Relaxed structures: Hf2ZrC2

In Hf2ZrC2, one C atom in 14 was replaced by B or N. All runs used one cell of 35 atoms, in which the atoms and the lattice relaxed.

Hf2ZrC2 (R-3m), relaxed in HSEsol:
{"group": "R-3m", "cell": {"a": 3.282, "c": 23.916}, "sites": [["C", "6c", 0, 0, 0.3921], ["Hf", "6c", 0, 0, 0.226], ["Zr", "3a", 0, 0, 0]]}

B substituting for C in Hf2ZrC2 (R-3m), 1 in 14, relaxed in r2SCAN:
{"group": "R3", "cell": {"a": 8.773, "c": 24.109}, "sites": [["B", "3a", 0, 0, 0.2506], ["C", "3a", 0, 0, 0.4647], ["C", "9b", 0.0462, 0.2364, 0.9163], ["C", "9b", 0.0477, 0.2384, 0.131], ["C", "9b", 0.1429, 0.7143, 0.4645], ["C", "9b", 0.1431, 0.7131, 0.2496], ["Hf", "3a", 0, 0, 0.083], ["Hf", "3a", 0, 0, 0.6314], ["Hf", "9b", 0.0474, 0.2382, 0.7492], ["Hf", "9b", 0.0489, 0.2452, 0.2992], ["Hf", "9b", 0.142, 0.7134, 0.6311], ["Hf", "9b", 0.143, 0.7142, 0.083], ["Zr", "3a", 0, 0, 0.8571], ["Zr", "9b", 0.0474, 0.2378, 0.5238], ["Zr", "9b", 0.141, 0.715, 0.8568]]}

B substituting for C in Hf2ZrC2 (R-3m), 1 in 14, relaxed in PBEsol:
{"group": "R3", "cell": {"a": 8.704, "c": 23.878}, "sites": [["B", "3a", 0, 0, 0.7494], ["C", "3a", 0, 0, 0.5353], ["C", "9b", 0.0466, 0.8097, 0.4171], ["C", "9b", 0.0476, 0.8096, 0.2021], ["C", "9b", 0.1428, 0.4284, 0.5355], ["C", "9b", 0.1431, 0.4301, 0.7505], ["Hf", "3a", 0, 0, 0.3685], ["Hf", "3a", 0, 0, 0.9172], ["Hf", "9b", 0.0467, 0.8088, 0.0354], ["Hf", "9b", 0.0477, 0.8098, 0.5839], ["Hf", "9b", 0.1369, 0.4213, 0.3672], ["Hf", "9b", 0.1426, 0.4285, 0.9176], ["Zr", "3a", 0, 0, 0.1429], ["Zr", "9b", 0.0484, 0.8074, 0.81], ["Zr", "9b", 0.1429, 0.4289, 0.1429]]}

B substituting for C in Hf2ZrC2 (R-3m), 1 in 14, relaxed in HSE06:
{"group": "R3", "cell": {"a": 8.763, "c": 24.151}, "sites": [["B", "3a", 0, 0, 0.2501], ["C", "3a", 0, 0, 0.4653], ["C", "9b", 0.0463, 0.2364, 0.9157], ["C", "9b", 0.0477, 0.2383, 0.1316], ["C", "9b", 0.1429, 0.7142, 0.465], ["C", "9b", 0.1431, 0.7131, 0.249], ["Hf", "3a", 0, 0, 0.0837], ["Hf", "3a", 0, 0, 0.6307], ["Hf", "9b", 0.0473, 0.2383, 0.7499], ["Hf", "9b", 0.0489, 0.2452, 0.2985], ["Hf", "9b", 0.1423, 0.7136, 0.6304], ["Hf", "9b", 0.1431, 0.7143, 0.0837], ["Zr", "3a", 0, 0, 0.8571], ["Zr", "9b", 0.0474, 0.2377, 0.5238], ["Zr", "9b", 0.1409, 0.715, 0.8567]]}

B substituting for C in Hf2ZrC2 (R-3m), 1 in 14, relaxed in HSEsol:
{"group": "R3", "cell": {"a": 8.706, "c": 23.978}, "sites": [["B", "3a", 0, 0, 0.8926], ["C", "3a", 0, 0, 0.6777], ["C", "9b", 0.0464, 0.8097, 0.5604], ["C", "9b", 0.0476, 0.8096, 0.3446], ["C", "9b", 0.1428, 0.4284, 0.678], ["C", "9b", 0.1432, 0.4302, 0.8937], ["Hf", "3a", 0, 0, 0.0594], ["Hf", "3a", 0, 0, 0.5119], ["Hf", "9b", 0.0469, 0.8089, 0.1789], ["Hf", "9b", 0.0476, 0.8098, 0.7261], ["Hf", "9b", 0.1369, 0.4213, 0.5107], ["Hf", "9b", 0.1424, 0.4284, 0.0598], ["Zr", "3a", 0, 0, 0.2858], ["Zr", "9b", 0.0484, 0.8074, 0.9528], ["Zr", "9b", 0.143, 0.4289, 0.2857]]}

N substituting for C in Hf2ZrC2 (R-3m), 1 in 14, relaxed in r2SCAN:
{"group": "R3", "cell": {"a": 8.739, "c": 23.978}, "sites": [["C", "3a", 0, 0, 0.4644], ["C", "9b", 0.0475, 0.2376, 0.1315], ["C", "9b", 0.0485, 0.2394, 0.9164], ["C", "9b", 0.1422, 0.7138, 0.4647], ["C", "9b", 0.1427, 0.7152, 0.2498], ["Hf", "3a", 0, 0, 0.0825], ["Hf", "3a", 0, 0, 0.6319], ["Hf", "9b", 0.0468, 0.2377, 0.7492], ["Hf", "9b", 0.0472, 0.2363, 0.2982], ["Hf", "9b", 0.1431, 0.7148, 0.6321], ["Hf", "9b", 0.1432, 0.7145, 0.0821], ["N", "3a", 0, 0, 0.25], ["Zr", "3a", 0, 0, 0.8572], ["Zr", "9b", 0.0478, 0.2381, 0.5238], ["Zr", "9b", 0.1421, 0.7143, 0.857]]}

N substituting for C in Hf2ZrC2 (R-3m), 1 in 14, relaxed in PBEsol:
{"group": "R3", "cell": {"a": 8.671, "c": 23.756}, "sites": [["C", "3a", 0, 0, 0.3216], ["C", "9b", 0.0475, 0.2377, 0.9886], ["C", "9b", 0.0483, 0.2391, 0.7735], ["C", "9b", 0.1423, 0.7138, 0.3219], ["C", "9b", 0.1427, 0.7151, 0.1068], ["Hf", "3a", 0, 0, 0.4892], ["Hf", "3a", 0, 0, 0.9394], ["Hf", "9b", 0.0469, 0.2378, 0.6062], ["Hf", "9b", 0.0472, 0.2363, 0.1555], ["Hf", "9b", 0.1431, 0.7147, 0.4894], ["Hf", "9b", 0.1431, 0.7145, 0.9391], ["N", "3a", 0, 0, 0.107], ["Zr", "3a", 0, 0, 0.7144], ["Zr", "9b", 0.0479, 0.2381, 0.3809], ["Zr", "9b", 0.1425, 0.7142, 0.7142]]}

N substituting for C in Hf2ZrC2 (R-3m), 1 in 14, relaxed in HSE06:
{"group": "R3", "cell": {"a": 8.73, "c": 24.007}, "sites": [["C", "3a", 0, 0, 0.0363], ["C", "9b", 0.0475, 0.2376, 0.7034], ["C", "9b", 0.0484, 0.2393, 0.4873], ["C", "9b", 0.1422, 0.7138, 0.0366], ["C", "9b", 0.1427, 0.7152, 0.8206], ["Hf", "3a", 0, 0, 0.2026], ["Hf", "3a", 0, 0, 0.6546], ["Hf", "9b", 0.0469, 0.2377, 0.3213], ["Hf", "9b", 0.0473, 0.2364, 0.869], ["Hf", "9b", 0.1429, 0.7146, 0.2028], ["Hf", "9b", 0.1432, 0.7145, 0.6542], ["N", "3a", 0, 0, 0.8209], ["Zr", "3a", 0, 0, 0.4287], ["Zr", "9b", 0.0478, 0.2381, 0.0952], ["Zr", "9b", 0.1421, 0.7143, 0.4284]]}

N substituting for C in Hf2ZrC2 (R-3m), 1 in 14, relaxed in HSEsol:
{"group": "R3", "cell": {"a": 8.673, "c": 23.839}, "sites": [["C", "3a", 0, 0, 0.4648], ["C", "9b", 0.0475, 0.2376, 0.1319], ["C", "9b", 0.0483, 0.2393, 0.916], ["C", "9b", 0.1422, 0.7138, 0.4651], ["C", "9b", 0.1427, 0.7152, 0.2493], ["Hf", "3a", 0, 0, 0.0829], ["Hf", "3a", 0, 0, 0.6314], ["Hf", "9b", 0.0469, 0.2378, 0.7497], ["Hf", "9b", 0.0472, 0.2361, 0.2977], ["Hf", "9b", 0.1429, 0.7146, 0.6316], ["Hf", "9b", 0.1432, 0.7145, 0.0826], ["N", "3a", 0, 0, 0.2495], ["Zr", "3a", 0, 0, 0.8573], ["Zr", "9b", 0.0478, 0.2381, 0.5238], ["Zr", "9b", 0.1423, 0.7143, 0.8571]]}
